Trigonal SnSc4Te7 from first principles

This crystal was built from SnSb4Te7 (P-3m1) by replacing Sb by Sc.

Method
Structure relaxed by r2SCAN+rVV10 in the program VASP. Also run on that structure: the hybrid HSE06 (VASP) and the hybrid TPSSh (VASP). Relaxed separately: rev-vdW-DF2 (VASP).

Computing times, on virtual CPUs of a shared Intel Xeon server
Method | k-points | One run
r2SCAN+rVV10 (VASP) | 9×9×2 | 4.6 min on 8 CPUs
rev-vdW-DF2 (VASP) | 9×9×2 | 2.5 min on 6 CPUs
revTPSS (VASP) | 9×9×2 | 33 min on 2 CPUs
TPSSh (VASP) | 5×5×1 | 5 min on 16 CPUs
HSE06 (VASP) | 8×8×2 | 20 min on 16 CPUs
One run is the wall time to compute the 12-atom cell from scratch, at fixed geometry with those k-points, plus any analysis of its bands, orbitals and charges, which differs between methods. HSE06 (VASP) takes its exact exchange from every second k-point along each axis.

The TPSSh k-mesh misses a band edge, which was reached by a step of 0.19 eV along the r2SCAN+rVV10 bands. Spin-orbit coupling is left out of the properties listed below, though the crystal holds Te. TPSSh is a global hybrid on the meta-GGA TPSS.

Structure
The crystal is trigonal, P-3m1 (No. 164), with a = 4.187 Å, c = 24.169 Å. Its sites are Sn 1a (0, 0, 0); Sc 2d (1/3, 2/3, 0.1600), 2d (1/3, 2/3, 0.4218); Te 1b (0, 0, 1/2), 2c (0, 0, 0.2220), 2d (2/3, 1/3, 0.3596), 2d (2/3, 1/3, 0.0820). Sc has 6 Te at 2.84 to 3.07 Å; Sn has 6 Te at 3.13 Å.

Properties
Property | Method and value
Band gap (eV) | r2SCAN+rVV10 gives 0.35, HSE06 gives 0.71, rev-vdW-DF2 gives 0.15, TPSSh gives 0.68
Formation energy (eV/atom) | r2SCAN+rVV10 gives −1.187, rev-vdW-DF2 gives −1.030
Volume per atom (Å³) | r2SCAN+rVV10 gives 30.58, rev-vdW-DF2 gives 30.11
Harmonic-mean electron mass (m_e) | r2SCAN+rVV10 gives 0.725
Harmonic-mean hole mass (m_e) | r2SCAN+rVV10 gives 0.52

In r2SCAN+rVV10 the gap is indirect; the valence edge is mainly Te p; the conduction edge is mainly Sc d. VdW-DF2 in the program VASP disagrees on the harmonic-mean electron mass, giving 1.038 m_e. G0W0@r2SCAN in the program VASP has no result, as it failed a test of convergence.